Relaxed structures: Zr4Pd2O

In Zr4Pd2O, one O atom in 4 was replaced by C, N or F. All runs used one cell of 28 atoms, in which the atoms and the lattice relaxed.

C substituting for O in Zr4Pd2O (Fd-3m), 1 in 4, relaxed in PBEsol (Quantum ESPRESSO):
{"group": "R-3m", "cell": {"a": 8.747, "c": 21.583}, "sites": [["C", "3a", 0, 0, 0], ["O", "9d", 0, 0.5, 0.5], ["Pd", "6c", 0, 0, 0.2864], ["Pd", "18h", 0.0942, 0.5471, 0.261], ["Zr", "3b", 0, 0, 0.5], ["Zr", "9e", 0, 0.5, 0], ["Zr", "18h", 0.0923, 0.5461, 0.8521], ["Zr", "18h", 0.0927, 0.5464, 0.6031]]}

N substituting for O in Zr4Pd2O (Fd-3m), 1 in 4, relaxed in PBEsol (Quantum ESPRESSO):
{"group": "R-3m", "cell": {"a": 8.749, "c": 21.482}, "sites": [["N", "3a", 0, 0, 0], ["O", "9d", 0, 0.5, 0.5], ["Pd", "6c", 0, 0, 0.2858], ["Pd", "18h", 0.0947, 0.5473, 0.2614], ["Zr", "3b", 0, 0, 0.5], ["Zr", "9e", 0, 0.5, 0], ["Zr", "18h", 0.0921, 0.5461, 0.8521], ["Zr", "18h", 0.0945, 0.5473, 0.6031]]}

F substituting for O in Zr4Pd2O (Fd-3m), 1 in 4, relaxed in PBEsol (Quantum ESPRESSO):
{"group": "R-3m", "cell": {"a": 8.769, "c": 21.58}, "sites": [["F", "3a", 0, 0, 0], ["O", "9d", 0, 0.5, 0.5], ["Pd", "6c", 0, 0, 0.2874], ["Pd", "18h", 0.0897, 0.5448, 0.2625], ["Zr", "3b", 0, 0, 0.5], ["Zr", "9e", 0, 0.5, 0], ["Zr", "18h", 0.079, 0.5395, 0.6001], ["Zr", "18h", 0.0927, 0.5463, 0.8518]]}
